Relaxed structures from a DFT study of La on Si's site in Si3N4 (P31c)

They can include metastable forms and reference structures, such as a clean host or a free molecule. Learned potentials proposed many of the starting structures, and made any amorphous part.

A periodic cell (LaN48Si35, charge +2, atomic moments summing to 0.7 μB), relaxed in r2SCAN:
84
Lattice="3.8763 -6.7139 5.6197 -7.7525 0 5.6197 -3.8763 -6.7139 -5.6197" pbc="T T T"
N -3.894 -6.663 -4.028
N -2.73 -8.673 -2.637
N -6.359 -6.708 -2.584
N -2.669 -4.507 -2.591
N -0.911 -10.212 -1.263
N -8.791 -6.405 -1.262
N -1.107 -6.409 -1.338
N -1.236 -2.333 -1.302
N -4.943 -9.29 -1.198
Si -3.52 -8.205 -1.166
N -3.931 -6.566 -1.208
Si -5.555 -6.093 -1.157
Si -2.582 -5.517 -1.202
N -5.667 -4.378 -1.159
Si -0.492 -7.453 -0.1
Si -6.181 -9.558 0.013
Si -7.961 -7.252 -0.002
La -3.022 -10.948 0.079
Si -5.258 -3.289 0.081
Si -2.301 -2.902 0.088
N -2.552 -8.541 0.166
N -6.32 -6.753 0.216
N -2.589 -4.572 0.239
N -5.525 -9.022 1.54
N -8.781 -6.974 1.498
N -0.991 -6.987 1.548
Si 0.229 -11.657 1.634
Si -10.323 -7.738 1.59
Si -5.484 -7.261 1.643
N -4.992 -4.092 1.591
N -1.601 -2.33 1.572
N -1.255 -10.89 1.661
Si -2.543 -7.778 1.669
N -3.869 -6.659 1.707
Si -3.502 -4.992 1.673
Si -1.602 -0.581 1.69
N -3.846 -11.172 2.49
N -7.773 -4.42 2.581
Si -4.118 -12.882 2.849
Si -5.228 -10.154 2.82
Si -8.004 -6.136 2.799
Si -0.155 -6.149 2.828
Si -6.153 -3.86 2.845
Si -9.15 -3.402 2.756
Si -2.245 -10.483 2.931
N 0.271 -4.417 2.856
Si 1.853 -3.511 2.899
Si -1.199 -3.411 2.886
N -6.454 -11.37 3.008
N 1.434 -6.802 2.966
N -6.358 -6.656 2.985
N -2.479 -4.602 3.022
N -6.474 -2.159 3.013
N -2.666 -8.809 3.054
N -5.035 -9.353 4.339
Si 2.287 -7.177 4.348
N -0.981 -6.396 4.381
Si -5.564 -6.182 4.441
N -5.569 -4.431 4.394
Si -7.246 -1.736 4.45
Si -6.465 -12.307 4.468
Si -3.577 -8.402 4.464
N -3.895 -6.699 4.473
Si -2.553 -5.593 4.451
N -7.888 -9.186 4.872
N -3.865 -2.23 5.291
N -0.001 -9.005 5.359
Si -6.231 -9.675 5.547
Si -0.287 -7.353 5.647
Si -5.18 -3.294 5.639
N -6.469 -6.932 5.71
N 1.42 -6.832 5.799
N -2.606 -4.565 5.839
N -6.535 -11.329 5.858
N -2.623 -8.8 5.851
N -6.468 -2.155 5.869
N -5.642 -9.052 7.078
Si -5.564 -7.33 7.116
N -1.044 -6.985 7.16
N -3.922 -6.725 7.231
N -4.952 -4.047 7.191
Si -2.58 -7.823 7.265
Si -3.527 -5.034 7.26
N -3.821 -6.806 10.044

A periodic cell (LaN48Si35, charge +3), relaxed in HSE06:
84
Lattice="3.8763 -6.7139 5.6197 -7.7525 0 5.6197 -3.8763 -6.7139 -5.6197" pbc="T T T"
N -3.852 -6.686 -4.003
N -2.682 -8.86 -2.689
N -6.306 -6.721 -2.565
N -2.647 -4.549 -2.618
N -1.659 -11.265 -1.413
Si -3.565 -8.319 -1.365
N -1.003 -6.286 -1.286
N -1.121 -2.631 -1.253
N -4.945 -9.358 -1.247
N -3.855 -6.67 -1.182
N -8.77 -6.389 -1.239
Si -2.578 -5.507 -1.198
N -5.574 -4.409 -1.166
Si -5.506 -6.134 -1.143
N -1.187 -8.466 -0.516
Si -6.187 -9.551 -0.003
N -2.341 -8.525 0.046
Si -7.963 -7.273 0.013
Si -2.261 -2.892 0.02
Si -0.269 -7.013 0.081
Si -5.19 -3.282 0.062
La -3.346 -11.016 0.169
N -6.297 -6.797 0.222
N -2.643 -4.57 0.233
N -5.419 -9.057 1.508
N -8.759 -7.016 1.53
N -1.655 -2.291 1.538
Si 0.218 -11.66 1.632
N -1.274 -10.903 1.602
Si -10.298 -7.811 1.581
Si -5.457 -7.299 1.642
N -1.008 -6.903 1.605
N -5.003 -4.097 1.57
Si -1.596 -0.551 1.639
Si -2.488 -7.732 1.728
N -3.842 -6.697 1.657
Si -3.531 -4.989 1.66
N -7.728 -4.478 2.471
N 0.053 -4.474 2.524
N -3.827 -11.197 2.587
Si -5.209 -10.174 2.83
Si -7.939 -6.159 2.775
Si -6.158 -3.833 2.815
Si 1.66 -3.842 2.777
Si -1.298 -3.44 2.775
Si -4.068 -12.92 2.88
Si -2.197 -10.538 2.925
Si -0.146 -6.144 2.869
Si -9.067 -3.466 2.874
N -6.479 -11.312 3.021
N -2.617 -8.836 3.017
N 1.417 -6.853 2.996
N -6.313 -6.731 3.014
N -2.584 -4.578 3.038
N -6.514 -2.149 3.013
N -4.949 -9.335 4.346
Si 2.32 -6.22 4.337
N -5.561 -4.431 4.343
Si -6.448 -12.315 4.434
N -0.954 -6.34 4.413
Si -5.492 -6.159 4.424
Si -7.39 -1.733 4.442
Si -3.471 -8.369 4.451
N -3.842 -6.694 4.455
Si -2.536 -5.558 4.455
N 0.035 -8.986 5.317
N -3.86 -2.237 5.286
Si -0.205 -7.343 5.64
Si -5.209 -3.282 5.592
Si -5.672 -9.868 5.742
N -6.553 -11.26 5.818
N -2.568 -8.793 5.838
N -6.335 -6.869 5.782
N 1.431 -6.714 5.81
N -6.46 -2.116 5.811
N -2.557 -4.55 5.855
N -4.991 -4.105 7.095
N -5.453 -9.063 7.171
Si -5.475 -7.323 7.232
N -0.988 -6.988 7.167
N -3.858 -6.707 7.243
Si -2.528 -7.818 7.279
Si -3.53 -5.007 7.251
N -3.824 -6.763 10.052

A periodic cell (LaN48Si35, charge +2, net moment 1 μB), relaxed in HSE06:
84
Lattice="3.8763 -6.7139 5.6197 -7.7525 0 5.6197 -3.8763 -6.7139 -5.6197" pbc="T T T"
N -3.846 -6.691 -4.009
N -2.631 -8.842 -2.657
N -6.317 -6.721 -2.571
N -2.646 -4.539 -2.622
N -1.651 -11.295 -1.43
Si -3.463 -8.29 -1.282
N -1.006 -6.258 -1.296
N -1.122 -2.63 -1.255
N -4.908 -9.328 -1.233
N -3.859 -6.645 -1.202
N -8.778 -6.392 -1.245
Si -5.5 -6.133 -1.155
Si -2.564 -5.503 -1.198
N -5.59 -4.404 -1.157
N -1 -8.697 -0.354
Si -6.171 -9.54 -0.011
Si -7.961 -7.266 0.01
Si -0.323 -7.11 0.035
Si -2.261 -2.888 0.025
N -2.349 -8.598 0.087
Si -5.193 -3.28 0.065
La -3.31 -10.996 0.171
N -6.297 -6.791 0.213
N -2.648 -4.559 0.233
N -5.436 -9.048 1.515
N -8.757 -7.004 1.523
N -1.647 -2.286 1.542
Si 0.219 -11.665 1.638
N -1.277 -10.935 1.632
Si -10.289 -7.812 1.596
Si -5.461 -7.286 1.64
N -1.036 -6.877 1.581
N -4.995 -4.091 1.575
Si -1.592 -0.548 1.639
Si -2.492 -7.762 1.67
N -3.845 -6.697 1.657
Si -3.52 -4.992 1.661
N -7.726 -4.465 2.454
N 0.061 -4.456 2.532
N -3.837 -11.191 2.592
Si -5.217 -10.168 2.829
Si -7.952 -6.144 2.784
Si -0.163 -6.137 2.838
Si -6.159 -3.832 2.812
Si 1.672 -3.831 2.789
Si -1.281 -3.415 2.798
Si -4.076 -12.913 2.875
Si -2.206 -10.528 2.934
Si -9.069 -3.461 2.862
N -6.483 -11.316 3.017
N -2.624 -8.829 3.016
N 1.397 -6.863 2.982
N -6.32 -6.714 3.007
N -2.578 -4.558 3.043
N -6.513 -2.145 3.013
N -4.967 -9.325 4.342
Si 2.309 -6.24 4.322
N -5.567 -4.425 4.345
Si -6.458 -12.315 4.433
Si -3.479 -8.361 4.443
N -0.96 -6.341 4.398
Si -5.512 -6.159 4.431
Si -2.538 -5.555 4.449
Si -7.388 -1.736 4.445
N -3.852 -6.685 4.456
N 0.031 -8.98 5.323
N -3.853 -2.233 5.28
Si -0.21 -7.333 5.631
Si -5.204 -3.278 5.591
Si -5.744 -9.833 5.723
N -6.561 -11.264 5.816
N -2.575 -8.79 5.835
N -6.363 -6.883 5.766
N 1.433 -6.727 5.804
N -2.558 -4.544 5.849
N -6.457 -2.115 5.818
N -4.989 -4.098 7.093
N -5.466 -9.06 7.161
Si -5.5 -7.319 7.211
N -0.998 -6.983 7.161
N -3.873 -6.704 7.237
Si -3.533 -5.005 7.244
Si -2.54 -7.815 7.274
N -3.828 -6.771 10.045

A periodic cell (LaN48Si35, charge +1), relaxed in HSE06:
84
Lattice="3.8763 -6.7139 5.6197 -7.7525 0 5.6197 -3.8763 -6.7139 -5.6197" pbc="T T T"
N -3.874 -6.645 -4.023
N -2.679 -8.825 -2.632
N -6.294 -6.633 -2.643
N -2.544 -4.624 -2.599
N -1.639 -11.257 -1.446
N -4.998 -9.301 -1.283
N -8.739 -6.387 -1.315
N -5.509 -4.321 -1.326
N -1.115 -2.621 -1.274
Si -3.519 -8.269 -1.212
N -3.892 -6.612 -1.232
N -1.051 -6.577 -1.241
Si -5.502 -6.064 -1.208
Si -2.51 -5.597 -1.164
La -3.418 -10.925 0.044
Si -6.217 -9.531 -0.032
Si -7.972 -7.235 -0.017
Si -5.197 -3.24 0.001
Si -2.259 -2.892 -0.017
Si -0.39 -7.51 0.146
N -2.732 -8.654 0.213
N -6.322 -6.715 0.17
N -2.633 -4.563 0.211
N -0.099 -9.233 0.511
N -0.852 -10.366 1.426
N -5.53 -9.017 1.502
N -8.769 -7.023 1.517
N -5.025 -4.063 1.514
N -1.664 -2.274 1.508
Si 0.407 -11.666 1.594
Si -10.311 -7.809 1.61
Si -2.647 -7.743 1.621
Si -5.519 -7.255 1.617
N -1.141 -6.903 1.571
Si -3.551 -4.963 1.633
Si -1.604 -0.541 1.598
N -3.936 -6.621 1.679
N -3.742 -11.104 2.482
N 0.029 -4.453 2.546
N -7.705 -4.55 2.569
Si -4.057 -12.838 2.808
Si -2.103 -10.306 2.796
Si -5.203 -10.106 2.833
Si -0.212 -6.157 2.788
Si -6.154 -3.857 2.815
Si 1.644 -3.808 2.776
Si -9.008 -3.476 2.836
Si -1.324 -3.404 2.781
Si -7.989 -6.234 2.857
N -6.424 -11.324 2.984
N -2.699 -8.733 3.044
N -6.351 -6.757 3.023
N 1.377 -6.842 2.967
N -2.62 -4.547 3.022
N -6.499 -2.159 3.009
Si 2.314 -6.207 4.294
Si -6.404 -12.306 4.423
N -5.088 -9.314 4.372
N -0.994 -6.328 4.37
Si -2.591 -5.563 4.425
N -5.567 -4.447 4.358
Si -7.391 -1.721 4.43
Si -3.596 -8.383 4.485
N -3.906 -6.687 4.485
Si -5.575 -6.203 4.464
N 0.042 -8.95 5.29
N -3.89 -2.208 5.256
Si -0.219 -7.301 5.598
Si -5.221 -3.27 5.586
N -6.385 -11.359 5.834
Si -6.156 -9.664 5.751
N -2.581 -8.777 5.816
N -6.411 -7.011 5.776
N 1.428 -6.673 5.783
N -2.591 -4.537 5.821
N -6.485 -2.108 5.823
N -0.999 -6.959 7.132
N -4.995 -4.077 7.097
N -5.328 -9.093 7.16
Si -5.497 -7.381 7.226
N -3.878 -6.698 7.246
Si -3.534 -5 7.24
Si -2.545 -7.817 7.265
N -3.816 -6.749 10.026

A periodic cell (LaN48Si35, charge -1), relaxed in HSE06:
84
Lattice="3.8763 -6.7139 5.6197 -7.7525 0 5.6197 -3.8763 -6.7139 -5.6197" pbc="T T T"
N -3.857 -6.712 -4.002
N -2.676 -8.848 -2.619
N -6.341 -6.726 -2.565
N -2.634 -4.556 -2.622
N -1.651 -11.299 -1.437
N -4.984 -9.325 -1.273
N -1.029 -6.357 -1.283
N -1.136 -2.634 -1.295
Si -3.509 -8.289 -1.198
N -3.882 -6.618 -1.227
N -8.786 -6.403 -1.243
Si -5.51 -6.119 -1.154
Si -2.54 -5.533 -1.198
N -5.627 -4.394 -1.14
Si -6.189 -9.543 -0.009
Si -7.965 -7.254 0.02
Si -0.204 -7.315 -0.044
Si -2.267 -2.895 -0.007
Si -5.216 -3.264 0.066
La -3.297 -10.953 0.18
N -2.767 -8.697 0.218
N -6.303 -6.778 0.224
N -2.652 -4.563 0.226
N -5.535 -9.042 1.543
N -8.758 -7.027 1.541
N -1.022 -6.995 1.51
N -1.664 -2.296 1.523
Si 0.23 -11.675 1.622
Si -10.302 -7.828 1.63
Si -2.531 -7.83 1.615
N -4.996 -4.071 1.574
Si -1.605 -0.55 1.643
N -1.29 -10.988 1.684
Si -5.468 -7.282 1.665
N -3.86 -6.68 1.696
Si -3.532 -5.003 1.656
N -7.732 -4.472 2.485
N 0.044 -4.476 2.518
N -3.86 -11.18 2.589
Si -7.966 -6.157 2.824
Si -0.183 -6.189 2.765
Si -6.169 -3.83 2.812
Si 1.654 -3.826 2.803
Si -9.097 -3.433 2.756
Si -1.297 -3.426 2.79
Si -4.095 -12.893 2.874
Si -2.233 -10.511 2.944
Si -5.239 -10.136 2.88
N -6.476 -11.333 3.032
N 1.388 -6.87 2.998
N -6.307 -6.663 3.027
N -2.587 -4.574 3.032
N -6.513 -2.139 3.018
N -2.633 -8.821 3.055
Si 2.297 -6.237 4.321
N -5.531 -4.383 4.331
N -4.99 -9.341 4.372
N -0.969 -6.355 4.364
Si -2.543 -5.574 4.442
Si -7.409 -1.735 4.443
Si -6.462 -12.289 4.49
Si -3.55 -8.401 4.465
N -3.853 -6.69 4.476
Si -5.5 -6.118 4.47
N -7.669 -8.848 5.128
N 0.021 -8.977 5.315
N -3.868 -2.217 5.279
Si -6.286 -9.573 5.582
Si -0.218 -7.322 5.615
Si -5.208 -3.261 5.6
N -2.578 -8.772 5.847
N 1.429 -6.739 5.805
N -2.581 -4.549 5.843
N -6.481 -2.12 5.83
N -6.553 -11.287 5.852
N -6.324 -6.617 5.868
N -5.514 -9.036 7.095
N -4.978 -4.053 7.114
Si -5.508 -7.316 7.206
N -1.002 -6.982 7.156
Si -2.553 -7.805 7.278
N -3.869 -6.691 7.268
Si -3.536 -4.995 7.266
N -3.837 -6.772 10.054

A periodic cell (LaN48Si35, charge -2, net moment 1 μB), relaxed in HSE06:
84
Lattice="3.8763 -6.7139 5.6197 -7.7525 0 5.6197 -3.8763 -6.7139 -5.6197" pbc="T T T"
N -3.851 -6.716 -4.009
N -2.647 -8.826 -2.617
N -6.342 -6.716 -2.583
N -2.633 -4.566 -2.624
N -1.48 -11.302 -1.492
N -5.013 -9.3 -1.274
N -8.775 -6.388 -1.258
N -1.029 -6.352 -1.278
N -1.14 -2.645 -1.291
Si -3.489 -8.335 -1.173
N -3.88 -6.64 -1.225
Si -5.502 -6.118 -1.173
Si -2.552 -5.545 -1.199
N -5.625 -4.39 -1.168
La -3.322 -11.03 0.044
Si -6.187 -9.542 -0.004
Si -0.216 -7.307 -0.026
Si -7.96 -7.242 0.004
Si -2.276 -2.891 -0.003
Si -5.226 -3.266 0.051
N -6.303 -6.757 0.216
N -2.659 -4.564 0.223
N -2.771 -8.693 0.258
N -8.753 -7.018 1.53
N -1.027 -6.972 1.528
N -1.655 -2.31 1.527
Si 0.23 -11.679 1.614
N -5.577 -9.017 1.556
Si -10.295 -7.824 1.626
Si -2.539 -7.82 1.631
N -5.003 -4.07 1.566
Si -1.598 -0.557 1.637
N -1.279 -10.995 1.667
Si -5.479 -7.269 1.661
N -3.872 -6.666 1.713
Si -3.535 -4.996 1.658
N -7.738 -4.474 2.483
N -3.866 -11.152 2.572
N 0.065 -4.471 2.605
Si -4.094 -12.862 2.843
Si -7.973 -6.157 2.824
Si -0.18 -6.188 2.802
Si -6.173 -3.837 2.809
Si 1.691 -3.8 2.849
Si -9.102 -3.436 2.76
Si -1.293 -3.422 2.812
Si -2.245 -10.503 2.899
Si -5.236 -10.124 2.866
N -6.463 -11.334 3.019
N 1.386 -6.881 3.008
N -6.315 -6.652 3.03
N -2.585 -4.577 3.035
N -6.526 -2.153 3.022
N -2.632 -8.811 3.066
Si 2.315 -6.229 4.315
N -5.532 -4.381 4.328
N -5.002 -9.332 4.369
N -0.997 -6.388 4.378
Si -2.553 -5.58 4.449
Si -7.411 -1.745 4.449
Si -6.461 -12.288 4.478
Si -3.556 -8.405 4.468
N -3.865 -6.692 4.484
Si -5.507 -6.116 4.475
N -7.668 -8.836 5.146
N 0.012 -8.974 5.326
N -3.869 -2.209 5.275
Si -6.288 -9.573 5.582
Si -0.215 -7.311 5.64
Si -5.204 -3.257 5.599
N -6.541 -11.289 5.849
N 1.457 -6.784 5.785
N -2.598 -4.549 5.842
N -6.483 -2.127 5.832
N -2.601 -8.79 5.857
N -6.331 -6.609 5.876
N -5.518 -9.037 7.099
N -4.985 -4.048 7.106
Si -5.515 -7.314 7.213
N -1.015 -7.017 7.176
Si -2.563 -7.819 7.285
N -3.875 -6.695 7.272
Si -3.55 -4.991 7.273
N -3.818 -6.787 10.054

A periodic cell (LaN48Si35, charge -3), relaxed in HSE06:
84
Lattice="3.8763 -6.7139 5.6197 -7.7525 0 5.6197 -3.8763 -6.7139 -5.6197" pbc="T T T"
N -3.842 -6.718 -4.009
N -2.623 -8.804 -2.62
N -6.34 -6.71 -2.593
N -2.631 -4.573 -2.626
N -1.356 -11.294 -1.547
N -5.021 -9.296 -1.277
N -8.768 -6.376 -1.264
N -1.029 -6.346 -1.272
N -1.151 -2.653 -1.287
Si -3.471 -8.374 -1.162
N -3.876 -6.657 -1.221
Si -5.494 -6.116 -1.184
Si -2.561 -5.55 -1.197
N -5.617 -4.383 -1.185
La -3.337 -11.097 -0.035
Si -6.177 -9.548 -0.001
Si -0.222 -7.3 -0.01
Si -7.954 -7.233 -0.01
Si -5.232 -3.257 0.044
Si -2.296 -2.869 -0.001
N -6.301 -6.741 0.211
N -2.676 -4.552 0.216
N -2.777 -8.698 0.283
N -8.743 -7.013 1.521
N -1.026 -6.96 1.543
N -1.645 -2.324 1.532
Si 0.234 -11.683 1.606
N -5.597 -9.002 1.561
Si -10.286 -7.818 1.618
Si -2.541 -7.813 1.639
N -5.013 -4.067 1.564
Si -1.587 -0.569 1.638
N -1.267 -10.996 1.655
Si -5.483 -7.261 1.655
N -3.877 -6.656 1.719
Si -3.54 -4.988 1.657
N -7.744 -4.479 2.483
N -3.867 -11.14 2.557
N 0.082 -4.471 2.648
Si -4.094 -12.847 2.817
Si -7.977 -6.159 2.825
Si -0.167 -6.188 2.838
Si -6.182 -3.841 2.809
Si -9.106 -3.438 2.763
Si -1.286 -3.428 2.819
Si -2.25 -10.501 2.87
Si -5.232 -10.121 2.852
Si 1.711 -3.775 2.883
N -6.449 -11.337 3.005
N 1.39 -6.897 3.009
N -6.318 -6.646 3.029
N -2.586 -4.579 3.036
N -6.554 -2.169 3.029
N -2.632 -8.807 3.072
Si 2.303 -6.204 4.316
N -5.533 -4.38 4.326
N -5.012 -9.328 4.359
N -1.014 -6.399 4.39
Si -6.466 -12.289 4.466
Si -3.561 -8.409 4.469
N -3.874 -6.696 4.482
Si -5.511 -6.115 4.476
Si -2.558 -5.585 4.454
Si -7.427 -1.743 4.454
N -7.666 -8.827 5.161
N -0.006 -8.946 5.349
N -3.864 -2.205 5.27
Si -6.288 -9.577 5.579
Si -5.2 -3.25 5.597
Si -0.209 -7.259 5.691
N -6.533 -11.291 5.844
N 1.499 -6.841 5.778
N -2.612 -4.552 5.843
N -6.483 -2.124 5.828
N -2.63 -8.809 5.865
N -6.333 -6.606 5.877
N -5.519 -9.043 7.096
N -4.994 -4.039 7.097
Si -5.518 -7.317 7.214
N -1.038 -7.064 7.219
Si -2.583 -7.836 7.293
N -3.883 -6.698 7.269
Si -3.567 -4.989 7.281
N -3.817 -6.789 10.051

A periodic cell (LaN48Si35, net moment 1 μB), relaxed in HSE06:
84
Lattice="3.8763 -6.7139 5.6197 -7.7525 0 5.6197 -3.8763 -6.7139 -5.6197" pbc="T T T"
N -3.864 -6.71 -4.002
N -2.668 -8.849 -2.627
N -6.342 -6.723 -2.567
N -2.637 -4.559 -2.619
N -1.643 -11.282 -1.436
N -4.969 -9.328 -1.261
N -1.046 -6.358 -1.288
N -1.14 -2.632 -1.283
Si -3.491 -8.29 -1.207
N -3.889 -6.627 -1.222
N -8.792 -6.4 -1.242
Si -5.517 -6.125 -1.153
Si -2.564 -5.529 -1.196
N -5.623 -4.398 -1.143
Si -6.191 -9.545 -0.011
Si -7.973 -7.259 0.018
Si -0.278 -7.241 -0.009
Si -2.272 -2.896 0.003
Si -5.216 -3.268 0.067
La -3.299 -10.945 0.19
N -2.649 -8.672 0.175
N -6.311 -6.782 0.222
N -2.654 -4.566 0.229
N -5.512 -9.046 1.534
N -8.769 -7.022 1.536
N -1.03 -6.994 1.537
N -1.666 -2.296 1.528
Si 0.223 -11.681 1.635
Si -10.309 -7.828 1.623
Si -2.545 -7.833 1.617
N -5.003 -4.077 1.576
Si -1.61 -0.553 1.644
N -1.278 -10.954 1.675
Si -5.474 -7.285 1.655
N -3.865 -6.685 1.687
Si -3.537 -5.002 1.658
N -7.737 -4.476 2.492
N 0.037 -4.477 2.518
N -3.859 -11.183 2.596
Si -7.973 -6.158 2.812
Si -0.187 -6.178 2.793
Si -6.173 -3.83 2.814
Si 1.647 -3.829 2.794
Si -9.094 -3.443 2.789
Si -1.301 -3.424 2.796
Si -4.098 -12.898 2.876
Si -2.231 -10.514 2.946
Si -5.237 -10.142 2.869
N -6.486 -11.324 3.03
N -2.647 -8.826 3.046
N 1.389 -6.853 2.995
N -6.322 -6.684 3.02
N -2.59 -4.576 3.034
N -6.522 -2.141 3.018
Si 2.297 -6.226 4.328
N -5.548 -4.398 4.336
N -4.996 -9.334 4.369
N -0.976 -6.356 4.374
Si -5.506 -6.13 4.447
Si -2.549 -5.572 4.445
Si -7.411 -1.734 4.445
Si -6.466 -12.295 4.476
Si -3.539 -8.395 4.464
N -3.862 -6.692 4.474
N -7.58 -8.797 5.1
N 0.018 -8.978 5.32
N -3.873 -2.223 5.281
Si -6.179 -9.622 5.622
Si -0.221 -7.324 5.622
Si -5.215 -3.267 5.597
N -6.577 -11.278 5.844
N -2.583 -8.778 5.847
N -6.345 -6.716 5.824
N 1.423 -6.73 5.807
N -2.583 -4.55 5.845
N -6.483 -2.121 5.827
N -5.511 -9.045 7.12
N -4.994 -4.077 7.104
Si -5.507 -7.322 7.217
N -1.008 -6.982 7.159
Si -2.554 -7.81 7.278
N -3.876 -6.697 7.26
Si -3.542 -4.999 7.261
N -3.84 -6.768 10.054

A periodic cell (LaN48Si35, charge +3, net moment 2 μB), relaxed in HSE06:
84
Lattice="3.8763 -6.7139 5.6197 -7.7525 0 5.6197 -3.8763 -6.7139 -5.6197" pbc="T T T"
N -3.844 -6.69 -4.002
N -2.599 -8.832 -2.643
N -6.312 -6.72 -2.573
N -2.649 -4.535 -2.623
N -1.653 -11.261 -1.42
Si -3.517 -8.284 -1.332
N -1.017 -6.288 -1.31
N -1.118 -2.627 -1.252
N -4.916 -9.333 -1.246
N -3.863 -6.645 -1.194
N -8.773 -6.389 -1.25
Si -5.509 -6.128 -1.154
Si -2.575 -5.499 -1.206
N -5.59 -4.405 -1.16
N -1.119 -8.725 -0.19
Si -6.18 -9.537 -0.011
Si -7.963 -7.269 0.003
Si -0.295 -7.022 0.027
Si -2.258 -2.89 0.021
N -2.391 -8.615 0.099
Si -5.192 -3.281 0.063
La -3.357 -11.043 0.173
N -6.296 -6.798 0.21
N -2.634 -4.569 0.231
N -5.429 -9.052 1.511
N -8.756 -7.001 1.517
N -1.647 -2.289 1.538
Si 0.217 -11.662 1.634
N -1.285 -10.933 1.615
Si -10.284 -7.808 1.59
Si -5.463 -7.293 1.634
N -1.019 -6.908 1.567
N -4.998 -4.095 1.57
Si -1.591 -0.548 1.636
Si -2.506 -7.752 1.723
N -3.841 -6.699 1.652
Si -3.525 -4.988 1.654
N -7.729 -4.462 2.457
N 0.058 -4.457 2.512
N -3.835 -11.188 2.595
Si -5.218 -10.167 2.833
Si -7.946 -6.141 2.765
Si -0.153 -6.135 2.841
Si -6.159 -3.824 2.809
Si 1.671 -3.833 2.778
Si -1.294 -3.428 2.782
Si -4.071 -12.915 2.872
Si -2.202 -10.536 2.929
Si -9.07 -3.454 2.87
N -6.486 -11.309 3.018
N -2.613 -8.831 3.03
N 1.412 -6.835 2.979
N -6.319 -6.72 3.002
N -2.578 -4.574 3.034
N -6.508 -2.139 3.016
N -4.956 -9.331 4.35
Si 2.318 -6.216 4.33
N -5.568 -4.426 4.339
Si -6.45 -12.314 4.43
N -3.848 -6.69 4.45
N -0.959 -6.35 4.39
Si -5.499 -6.153 4.413
Si -2.537 -5.558 4.447
Si -7.387 -1.729 4.447
Si -3.476 -8.367 4.456
N 0.034 -8.988 5.316
N -3.858 -2.233 5.276
Si -0.204 -7.345 5.628
Si -5.207 -3.279 5.586
Si -5.681 -9.867 5.745
N -6.551 -11.265 5.817
N -2.569 -8.789 5.841
N -6.36 -6.871 5.76
N 1.435 -6.726 5.8
N -2.548 -4.545 5.846
N -6.46 -2.117 5.821
N -4.989 -4.103 7.087
N -5.457 -9.054 7.168
Si -5.488 -7.316 7.215
N -0.992 -6.978 7.153
N -3.866 -6.702 7.231
Si -3.529 -5.003 7.242
Si -2.532 -7.812 7.277
N -3.826 -6.761 10.047

A periodic cell (LaN48Si35, charge -3, net moment 2 μB), relaxed in HSE06:
84
Lattice="3.8763 -6.7139 5.6197 -7.7525 0 5.6197 -3.8763 -6.7139 -5.6197" pbc="T T T"
N -3.845 -6.717 -4.003
N -2.656 -8.822 -2.611
N -6.343 -6.716 -2.583
N -2.618 -4.568 -2.624
N -1.466 -11.278 -1.476
N -5.053 -9.215 -1.276
N -8.777 -6.383 -1.259
N -1.018 -6.351 -1.276
N -1.134 -2.65 -1.279
Si -3.504 -8.327 -1.165
N -3.874 -6.624 -1.223
Si -5.503 -6.111 -1.178
Si -2.543 -5.542 -1.2
N -5.65 -4.386 -1.19
La -3.547 -11.092 -0.097
Si -6.186 -9.53 0.014
Si -0.196 -7.304 -0.027
Si -7.96 -7.233 0.006
Si -5.24 -3.275 0.036
Si -2.261 -2.902 0.025
N -2.786 -8.732 0.25
N -6.307 -6.738 0.22
N -2.649 -4.576 0.222
N -8.748 -7.014 1.537
N -1.015 -6.988 1.519
N -5.029 -4.088 1.547
Si 0.236 -11.677 1.614
N -5.602 -8.996 1.577
Si -10.294 -7.824 1.635
Si -2.536 -7.841 1.606
Si -3.553 -5.007 1.639
N -1.636 -2.329 1.55
Si -1.591 -0.576 1.646
N -1.253 -10.989 1.66
Si -5.479 -7.26 1.662
N -3.869 -6.678 1.693
N -3.875 -11.164 2.525
N -7.736 -4.47 2.488
N 0.062 -4.492 2.645
Si -4.093 -12.867 2.838
Si -2.255 -10.511 2.849
Si -7.962 -6.152 2.829
Si -0.169 -6.222 2.818
Si -6.172 -3.833 2.81
Si -9.097 -3.432 2.767
Si -5.227 -10.121 2.858
Si 1.683 -3.799 2.869
Si -1.313 -3.455 2.877
N -6.464 -11.323 3.029
N -2.639 -8.819 3.046
N 1.406 -6.891 3.012
N -6.3 -6.632 3.035
N -2.634 -4.57 3.01
N -6.532 -2.148 3.02
Si 2.294 -6.2 4.338
N -5.533 -4.367 4.333
N -4.978 -9.331 4.363
N -1.013 -6.509 4.35
Si -2.465 -5.521 4.45
Si -6.468 -12.281 4.48
Si -3.537 -8.375 4.452
N -3.829 -6.661 4.484
Si -5.47 -6.105 4.478
Si -7.415 -1.732 4.451
N -7.636 -8.827 5.135
N 0.022 -9.007 5.348
N -3.873 -2.2 5.287
Si -6.264 -9.574 5.578
Si -0.206 -7.341 5.636
Si -5.204 -3.249 5.608
N -2.599 -8.787 5.85
N 1.458 -6.806 5.802
N -6.48 -2.113 5.831
N -6.52 -11.287 5.855
N -6.31 -6.603 5.875
N -2.619 -4.532 5.875
N -5.503 -9.036 7.1
N -5.002 -4.039 7.117
Si -5.5 -7.311 7.215
N -1.007 -7.034 7.177
Si -2.56 -7.816 7.277
N -3.867 -6.689 7.28
Si -3.565 -4.979 7.292
N -3.828 -6.776 10.061
